Relaxed structures: Al3In

In Al3In, one In atom in 9 was replaced by Ge or Pb. All runs used one cell of 36 atoms, in which the atoms and the lattice relaxed.

Ge substituting for In in Al3In (I4/mmm), 1 in 9, relaxed in PBEsol:
{"group": "I4/mmm", "cell": {"a": 12.706, "c": 8.2}, "sites": [["Al", "2a", 0, 0, 0], ["Al", "4d", 0, 0.5, 0.25], ["Al", "8h", 0.1639, 0.1639, 0.5], ["Al", "8i", 0, 0.332, 0], ["Al", "16k", 0.167, 0.333, 0.25], ["Al", "16n", 0, 0.1626, 0.2555], ["Ge", "2b", 0, 0, 0.5], ["In", "8h", 0.1669, 0.1669, 0], ["In", "8j", 0, 0.3334, 0.5]]}

Pb substituting for In in Al3In (I4/mmm), 1 in 9, relaxed in PBEsol:
{"group": "I4/mmm", "cell": {"a": 12.798, "c": 8.273}, "sites": [["Al", "2a", 0, 0, 0], ["Al", "4d", 0, 0.5, 0.25], ["Al", "8h", 0.1696, 0.1696, 0.5], ["Al", "8i", 0, 0.3353, 0], ["Al", "16k", 0.1664, 0.3336, 0.25], ["Al", "16n", 0, 0.1709, 0.2458], ["In", "8h", 0.1667, 0.1667, 0], ["In", "8j", 0, 0.3333, 0.5], ["Pb", "2b", 0, 0, 0.5]]}
